Relaxed structures: ZrGa3

Films of ZrGa3 with (100) faces were cut to different thicknesses. Each has the bulk's composition, and bare surfaces. The in-plane lattice was held at the bulk's, and all atoms relaxed.

The (100) surface of ZrGa3 (I4/mmm), 3.9 Å film, relaxed in PBE (VASP):
8
Lattice="9.1752 0 0 0 3.919 0 0 0 14.9595" pbc="T T F"
Ga 0 1.959 6.45
Ga 2.432 0 6.596
Ga 6.744 0 6.596
Zr 4.588 1.959 6.603
Zr 0 0 8.357
Ga 2.156 1.959 8.363
Ga 7.019 1.959 8.363
Ga 4.588 0 8.51

The (100) surface of ZrGa3 (I4/mmm), 3.9 Å film, relaxed in LDA (SIESTA):
8
Lattice="8.9668 0 0 0 3.8326 0 0 0 14.9595" pbc="T T F"
Ga 0 1.916 6.5
Ga 2.364 0 6.615
Ga 6.603 0 6.615
Zr 4.483 1.916 6.587
Ga 2.12 1.916 8.345
Ga 6.847 1.916 8.345
Zr 0 0 8.372
Ga 4.483 0 8.459

The (100) surface of ZrGa3 (I4/mmm), 5.9 Å film, relaxed in LDA (SIESTA):
12
Lattice="8.9668 0 0 0 3.8326 0 0 0 16.919" pbc="T T F"
Ga 0 1.916 6.539
Zr 4.483 1.916 6.52
Ga 2.337 0 6.589
Ga 6.63 0 6.589
Zr 0 0 8.459
Ga 4.483 0 8.459
Ga 2.251 1.916 8.459
Ga 6.716 1.916 8.459
Ga 2.337 0 10.33
Ga 6.63 0 10.33
Ga 0 1.916 10.38
Zr 4.483 1.916 10.399

The (100) surface of ZrGa3 (I4/mmm), 7.8 Å film, relaxed in LDA (SIESTA):
16
Lattice="8.9668 0 0 0 3.8326 0 0 0 18.8785" pbc="T T F"
Ga 0 1.916 6.445
Ga 2.352 0 6.586
Ga 6.615 0 6.586
Zr 4.483 1.916 6.586
Zr 0 0 8.424
Ga 4.483 0 8.521
Ga 2.246 1.916 8.46
Ga 6.721 1.916 8.46
Ga 2.237 0 10.418
Ga 6.729 0 10.418
Ga 0 1.916 10.358
Zr 4.483 1.916 10.454
Zr 0 0 12.293
Ga 2.131 1.916 12.293
Ga 6.835 1.916 12.293
Ga 4.483 0 12.434
